Relaxed structures: ZnAl5

In ZnAl5, a fraction x of the Zn atoms was replaced by In. Every composition used one cell of 12 atoms with 2 of these sites, and the atoms and the lattice relaxed.

ZnAl5 (P2/m), relaxed in r2SCAN (VASP):
{"group": "P2/m", "cell": {"a": 3.973, "b": 4.022, "c": 6.218, "beta": 108.61}, "sites": [["Al", "1e", 0.5, 0.5, 0], ["Al", "2m", 0.3338, 0, 0.6683], ["Al", "2n", 0.1671, 0.5, 0.3333], ["Zn", "1a", 0, 0, 0]]}

ZnAl5 (P2/m), relaxed in PBEsol (GPAW):
{"group": "P2/m", "cell": {"a": 4.008, "b": 4.035, "c": 6.242, "beta": 108.63}, "sites": [["Al", "1e", 0.5, 0.5, 0], ["Al", "2m", 0.334, 0, 0.669], ["Al", "2n", 0.1666, 0.5, 0.3322], ["Zn", "1a", 0, 0, 0]]}

ZnAl5 (P2/m), relaxed in LDA (VASP):
{"group": "P2/m", "cell": {"a": 3.973, "b": 4.007, "c": 6.191, "beta": 108.62}, "sites": [["Al", "1e", 0.5, 0.5, 0], ["Al", "2m", 0.3342, 0, 0.6695], ["Al", "2n", 0.1665, 0.5, 0.3319], ["Zn", "1a", 0, 0, 0]]}

ZnAl5 (P2/m), relaxed in r2SCAN+D3(BJ)-ATM (our DFT code):
{"group": "P2/m", "cell": {"a": 3.956, "b": 4.008, "c": 6.197, "beta": 108.61}, "sites": [["Al", "1e", 0.5, 0.5, 0], ["Al", "2m", 0.334, 0, 0.6685], ["Al", "2n", 0.167, 0.5, 0.3333], ["Zn", "1a", 0, 0, 0]]}

ZnInAl10 (C2/m), relaxed in PBEsol (GPAW):
{"group": "C2/m", "cell": {"a": 8.127, "b": 8.35, "c": 6.312, "beta": 108.89}, "sites": [["Al", "4e", 0.25, 0.25, 0], ["Al", "4i", 0.1588, 0.5, 0.6682], ["Al", "4i", 0.1707, 0, 0.6551], ["Al", "8j", 0.0851, 0.2567, 0.3396], ["In", "2a", 0, 0, 0], ["Zn", "2b", 0, 0.5, 0]]}

ZnInAl10 (C2/m), relaxed in LDA (VASP):
{"group": "C2/m", "cell": {"a": 8.083, "b": 8.29, "c": 6.258, "beta": 108.96}, "sites": [["Al", "4e", 0.25, 0.25, 0], ["Al", "4i", 0.1585, 0.5, 0.669], ["Al", "4i", 0.171, 0, 0.6552], ["Al", "8j", 0.0851, 0.2571, 0.3395], ["In", "2a", 0, 0, 0], ["Zn", "2b", 0, 0.5, 0]]}

ZnInAl10 (C2/m), relaxed in r2SCAN+D3(BJ)-ATM (our DFT code):
{"group": "C2/m", "cell": {"a": 8.042, "b": 8.236, "c": 6.288, "beta": 108.77}, "sites": [["Al", "4e", 0.25, 0.25, 0], ["Al", "4i", 0.1589, 0.5, 0.6666], ["Al", "4i", 0.1701, 0, 0.6548], ["Al", "8j", 0.0853, 0.2562, 0.3406], ["In", "2a", 0, 0, 0], ["Zn", "2b", 0, 0.5, 0]]}

InAl5 (P2/m), relaxed in r2SCAN (VASP):
{"group": "P2/m", "cell": {"a": 4.158, "b": 4.09, "c": 6.508, "beta": 108.26}, "sites": [["Al", "1e", 0.5, 0.5, 0], ["Al", "2m", 0.3257, 0, 0.6531], ["Al", "2n", 0.1754, 0.5, 0.3483], ["In", "1a", 0, 0, 0]]}

InAl5 (P2/m), relaxed in PBEsol (GPAW):
{"group": "P2/m", "cell": {"a": 4.175, "b": 4.138, "c": 6.497, "beta": 108.46}, "sites": [["Al", "1e", 0.5, 0.5, 0], ["Al", "2m", 0.3265, 0, 0.6541], ["Al", "2n", 0.1745, 0.5, 0.3471], ["In", "1a", 0, 0, 0]]}

InAl5 (P2/m), relaxed in r2SCAN+D3(BJ)-ATM (our DFT code):
{"group": "P2/m", "cell": {"a": 4.139, "b": 4.079, "c": 6.473, "beta": 108.31}, "sites": [["Al", "1e", 0.5, 0.5, 0], ["Al", "2m", 0.326, 0, 0.6533], ["Al", "2n", 0.1751, 0.5, 0.3479], ["In", "1a", 0, 0, 0]]}
